Relaxed structures: YScPdCu

In YScPdCu, every Cu atom was replaced by Zn, Ag or Pt. Each began in the structure of YScPdCu, and the atoms and the lattice relaxed within its symmetry.

YScPdCu (Amm2), relaxed in PBEsol:
{"group": "Amm2", "cell": {"a": 4.37, "b": 3.509, "c": 10.156}, "sites": [["Cu", "2b", 0.5, 0, 0.5672], ["Pd", "2a", 0, 0, 0.7235], ["Sc", "2b", 0.5, 0, 0.2802], ["Y", "2a", 0, 0, 0.9992]]}

YScPdCu (Amm2), relaxed in r2SCAN+SOC:
{"group": "Amm2", "cell": {"a": 4.425, "b": 3.558, "c": 10.202}, "sites": [["Cu", "2b", 0.5, 0, 0.5672], ["Pd", "2a", 0, 0, 0.7237], ["Sc", "2b", 0.5, 0, 0.2791], ["Y", "2a", 0, 0, 0.0001]]}

YScPdZn (Amm2), relaxed in PBEsol:
{"group": "Amm2", "cell": {"a": 4.406, "b": 3.546, "c": 10.358}, "sites": [["Pd", "2a", 0, 0, 0.7207], ["Sc", "2b", 0.5, 0, 0.2837], ["Y", "2a", 0, 0, 0.9956], ["Zn", "2b", 0.5, 0, 0.5701]]}

YScPdZn (Amm2), relaxed in r2SCAN+SOC:
{"group": "Amm2", "cell": {"a": 4.444, "b": 3.623, "c": 10.393}, "sites": [["Pd", "2a", 0, 0, 0.7211], ["Sc", "2b", 0.5, 0, 0.2821], ["Y", "2a", 0, 0, 0.9972], ["Zn", "2b", 0.5, 0, 0.5697]]}

YScPdAg (Amm2), relaxed in PBEsol:
{"group": "Amm2", "cell": {"a": 4.596, "b": 3.524, "c": 10.282}, "sites": [["Ag", "2b", 0.5, 0, 0.5629], ["Pd", "2a", 0, 0, 0.7276], ["Sc", "2b", 0.5, 0, 0.2812], ["Y", "2a", 0, 0, 0.9983]]}

YScPdAg (Amm2), relaxed in r2SCAN+SOC:
{"group": "Amm2", "cell": {"a": 4.648, "b": 3.585, "c": 10.323}, "sites": [["Ag", "2b", 0.5, 0, 0.5626], ["Pd", "2a", 0, 0, 0.7278], ["Sc", "2b", 0.5, 0, 0.2801], ["Y", "2a", 0, 0, 0.9996]]}

YScPdPt (Amm2), relaxed in PBEsol:
{"group": "Amm2", "cell": {"a": 4.469, "b": 3.544, "c": 10.038}, "sites": [["Pd", "2a", 0, 0, 0.7307], ["Pt", "2b", 0.5, 0, 0.5589], ["Sc", "2b", 0.5, 0, 0.2786], ["Y", "2a", 0, 0, 0.0019]]}

YScPdPt (Amm2), relaxed in r2SCAN+SOC:
{"group": "Amm2", "cell": {"a": 4.498, "b": 3.605, "c": 10.072}, "sites": [["Pd", "2a", 0, 0, 0.7306], ["Pt", "2b", 0.5, 0, 0.5591], ["Sc", "2b", 0.5, 0, 0.2778], ["Y", "2a", 0, 0, 0.0025]]}

YScPdPt (Amm2), held on the lattice of YScPdCu, relaxed in r2SCAN:
{"group": "Amm2", "cell": {"a": 4.417, "b": 3.561, "c": 10.215}, "sites": [["Pd", "2a", 0, 0, 0.732], ["Pt", "2b", 0.5, 0, 0.558], ["Sc", "2b", 0.5, 0, 0.2783], ["Y", "2a", 0, 0, 0.0018]]}

YScPdPt (Amm2), held on the lattice of YScPdCu, relaxed in PBEsol:
{"group": "Amm2", "cell": {"a": 4.37, "b": 3.509, "c": 10.156}, "sites": [["Pd", "2a", 0, 0, 0.7316], ["Pt", "2b", 0.5, 0, 0.5584], ["Sc", "2b", 0.5, 0, 0.2792], ["Y", "2a", 0, 0, 0.0009]]}

YScPdPt (Amm2), held on the lattice of YScPdCu, relaxed in r2SCAN+SOC:
{"group": "Amm2", "cell": {"a": 4.424, "b": 3.558, "c": 10.202}, "sites": [["Pd", "2a", 0, 0, 0.7316], ["Pt", "2b", 0.5, 0, 0.5586], ["Sc", "2b", 0.5, 0, 0.2782], ["Y", "2a", 0, 0, 0.0017]]}
